Computed properties of C22I14 (C2/m)

C22I14 was derived from C22F14 (C2/m) by replacing F by I.

Method
We optimised the atoms and lattice with plane-wave r2SCAN+D3(BJ) in our DFT code, keeping the symmetry. For comparison we relaxed it with the hybrid HSE06+D3 (VASP).

Computing times, on virtual CPUs of a shared AMD EPYC server
Method | k-points | One run
r2SCAN+D3(BJ) (our DFT code) | 3×3×2 | 64 s on 4 CPUs
r2SCAN+D3(BJ) (VASP) | 3×3×2 | not given
SCAN+rVV10 (VASP) | 3×3×2 | not given
r2SCAN+rVV10 (our DFT code) | 3×3×2 | 31 s on 4 CPUs
HSE06+D3 (VASP) | 3×3×2 | not given
ωB97X (VASP) | 2×2×1 | not given
One run is the wall time to compute the 36-atom cell from scratch, at fixed geometry with those k-points, plus any analysis of its bands, orbitals and charges, which differs between methods. Semilocal runs correct the energies, forces and stresses of HSE06+D3 (VASP) for a coarse k-mesh, and a single run's time leaves them out.

An atom moved by 1.2 Å as the cell relaxed, so its bonds may not be those that it was built with. The cell's proportions changed by 115% as it relaxed. A machine-learned potential finds that this structure, once disturbed, distorts and gains at least 20 meV per atom. Spin-orbit coupling is left out of the properties listed below, though the crystal holds I. The formation energy's elemental references include diamond-cubic C and the I2 molecule. HSE06+D3 (VASP): In tests on layered crystals, this functional mostly had a layer's own lattice within 1%, but put the layers 2 to 3% too far apart. The HSE06+D3 k-mesh is coarse, which can put its gap about 0.05 eV off.

Structure
Monoclinic, C2/m (No. 12), with a = 15.258 Å, b = 10.002 Å, c = 11.857 Å, β = 104.4°
C 8j (0.0465, 0.1204, 0.0252), 4i (0.0959, 0, 0.0566), 4i (0.1879, 0, 0.1214), 4i (0.2649, 0, 0.1837), 4i (0.3570, 0, 0.2489), 8j (0.4054, 0.1208, 0.2819), 8j (0.4989, 0.1214, 0.3304), 4i (0.5462, 0, 0.3538)
I 8j (0.1180, 0.2997, 0.0456), 8j (0.3308, 0.2962, 0.2722), 8j (0.0683, 0.1960, 0.3612), 4i (0.3143, 0, 0.5694)

Properties
Property | r2SCAN+D3(BJ) | HSE06+D3
Band gap (eV) | 1.14 | 2.09
Formation energy (eV/atom) | 0.355 | n/a
Volume per atom (Å³) | 24.35 | 26.08
Harmonic-mean electron mass (m_e) | 0.624 | n/a

In r2SCAN+D3(BJ) the gap is nearly direct; the valence edge is mainly I p; the conduction edge is mainly I p and C p. ωB97X typically makes a semiconductor's gap 4.2 eV too wide. The hybrid ωB97X in the program VASP disagrees on the band gap, giving 6.41 eV. rVV10 in our DFT code disagrees on the harmonic-mean electron mass, giving 0.838 m_e.

Stability
At 0 K, rVV10 in our DFT code finds it unstable, with imaginary vibration at the zone centre (down to 28i cm⁻¹). In r2SCAN+D3(BJ) it is unstable against its elements.